Relaxed structures: NbIr

The amount of Lu in NbIr was varied, by putting it in place of one Nb atom in cells of 32, 16 and 8 atoms. In each cell the atoms and the lattice relaxed.

NbIr (P4/mmm), relaxed in AM05 (VASP):
{"group": "P4/mmm", "cell": {"a": 2.843, "c": 3.863}, "sites": [["Ir", "1d", 0.5, 0.5, 0.5], ["Nb", "1a", 0, 0, 0]]}

NbIr (P4/mmm), relaxed in BLYP (SIESTA):
{"group": "P4/mmm", "cell": {"a": 2.919, "c": 3.931}, "sites": [["Ir", "1d", 0.5, 0.5, 0.5], ["Nb", "1a", 0, 0, 0]]}

Lu substituting for Nb in NbIr (P4/mmm), 6.25% Lu, relaxed in r2SCAN (our DFT code):
{"group": "I4/mmm", "cell": {"a": 8.152, "c": 15.417}, "sites": [["Ir", "16n", 0, 0.2485, 0.3726], ["Ir", "16n", 0, 0.2552, 0.1256], ["Lu", "2a", 0, 0, 0], ["Nb", "2b", 0, 0, 0.5], ["Nb", "4c", 0, 0.5, 0], ["Nb", "4d", 0, 0.5, 0.25], ["Nb", "4e", 0, 0, 0.2457], ["Nb", "8f", 0.25, 0.25, 0.25], ["Nb", "8h", 0.2381, 0.2381, 0.5]]}

Lu substituting for Nb in NbIr (P4/mmm), 6.25% Lu, relaxed in PBEsol (our DFT code):
{"group": "I4/mmm", "cell": {"a": 8.086, "c": 15.382}, "sites": [["Ir", "16n", 0, 0.2485, 0.3731], ["Ir", "16n", 0, 0.2552, 0.1257], ["Lu", "2a", 0, 0, 0], ["Nb", "2b", 0, 0, 0.5], ["Nb", "4c", 0, 0.5, 0], ["Nb", "4d", 0, 0.5, 0.25], ["Nb", "4e", 0, 0, 0.2459], ["Nb", "8f", 0.25, 0.25, 0.25], ["Nb", "8h", 0.2391, 0.2391, 0.5]]}

Lu substituting for Nb in NbIr (P4/mmm), 6.25% Lu, relaxed in HSE06 (our DFT code):
{"group": "I4/mmm", "cell": {"a": 8.123, "c": 15.343}, "sites": [["Ir", "16n", 0, 0.2484, 0.3719], ["Ir", "16n", 0, 0.2557, 0.1257], ["Lu", "2a", 0, 0, 0], ["Nb", "2b", 0, 0, 0.5], ["Nb", "4c", 0, 0.5, 0], ["Nb", "4d", 0, 0.5, 0.25], ["Nb", "4e", 0, 0, 0.2453], ["Nb", "8f", 0.25, 0.25, 0.25], ["Nb", "8h", 0.236, 0.236, 0.5]]}

Lu substituting for Nb in NbIr (P4/mmm), 12.5% Lu, relaxed in r2SCAN (our DFT code):
{"group": "I4/mmm", "cell": {"a": 8.262, "c": 7.589}, "sites": [["Ir", "16n", 0, 0.2541, 0.2438], ["Lu", "2a", 0, 0, 0], ["Nb", "2b", 0, 0, 0.5], ["Nb", "4c", 0, 0.5, 0], ["Nb", "8h", 0.2328, 0.2328, 0.5]]}

Lu substituting for Nb in NbIr (P4/mmm), 12.5% Lu, relaxed in PBEsol (our DFT code):
{"group": "I4/mmm", "cell": {"a": 8.172, "c": 7.608}, "sites": [["Ir", "16n", 0, 0.2539, 0.2462], ["Lu", "2a", 0, 0, 0], ["Nb", "2b", 0, 0, 0.5], ["Nb", "4c", 0, 0.5, 0], ["Nb", "8h", 0.2352, 0.2352, 0.5]]}

Lu substituting for Nb in NbIr (P4/mmm), 12.5% Lu, relaxed in HSE06 (our DFT code):
{"group": "I4/mmm", "cell": {"a": 8.269, "c": 7.498}, "sites": [["Ir", "16n", 0, 0.2544, 0.2403], ["Lu", "2a", 0, 0, 0], ["Nb", "2b", 0, 0, 0.5], ["Nb", "4c", 0, 0.5, 0], ["Nb", "8h", 0.2286, 0.2286, 0.5]]}

Lu substituting for Nb in NbIr (P4/mmm), 25% Lu, relaxed in r2SCAN (our DFT code):
{"group": "I4/mmm", "cell": {"a": 5.908, "c": 7.548}, "sites": [["Ir", "8f", 0.25, 0.25, 0.25], ["Lu", "2a", 0, 0, 0], ["Nb", "2b", 0, 0, 0.5], ["Nb", "4c", 0, 0.5, 0]]}

Lu substituting for Nb in NbIr (P4/mmm), 25% Lu, relaxed in PBEsol (our DFT code):
{"group": "I4/mmm", "cell": {"a": 5.852, "c": 7.541}, "sites": [["Ir", "8f", 0.25, 0.25, 0.25], ["Lu", "2a", 0, 0, 0], ["Nb", "2b", 0, 0, 0.5], ["Nb", "4c", 0, 0.5, 0]]}

Lu substituting for Nb in NbIr (P4/mmm), 25% Lu, relaxed in AM05 (VASP):
{"group": "I4/mmm", "cell": {"a": 5.855, "c": 7.547}, "sites": [["Ir", "8f", 0.25, 0.25, 0.25], ["Lu", "2a", 0, 0, 0], ["Nb", "2b", 0, 0, 0.5], ["Nb", "4c", 0, 0.5, 0]]}

Lu substituting for Nb in NbIr (P4/mmm), 25% Lu, relaxed in SCAN (VASP):
{"group": "I4/mmm", "cell": {"a": 5.852, "c": 7.503}, "sites": [["Ir", "8f", 0.25, 0.25, 0.25], ["Lu", "2a", 0, 0, 0], ["Nb", "2b", 0, 0, 0.5], ["Nb", "4c", 0, 0.5, 0]]}

Lu substituting for Nb in NbIr (P4/mmm), 25% Lu, relaxed in HSE06 (our DFT code):
{"group": "I4/mmm", "cell": {"a": 5.892, "c": 7.526}, "sites": [["Ir", "8f", 0.25, 0.25, 0.25], ["Lu", "2a", 0, 0, 0], ["Nb", "2b", 0, 0, 0.5], ["Nb", "4c", 0, 0.5, 0]]}

Lu substituting for Nb in NbIr (P4/mmm), 25% Lu, relaxed in BLYP (SIESTA):
{"group": "I4/mmm", "cell": {"a": 6.039, "c": 7.649}, "sites": [["Ir", "8f", 0.25, 0.25, 0.25], ["Lu", "2a", 0, 0, 0], ["Nb", "2b", 0, 0, 0.5], ["Nb", "4c", 0, 0.5, 0]]}
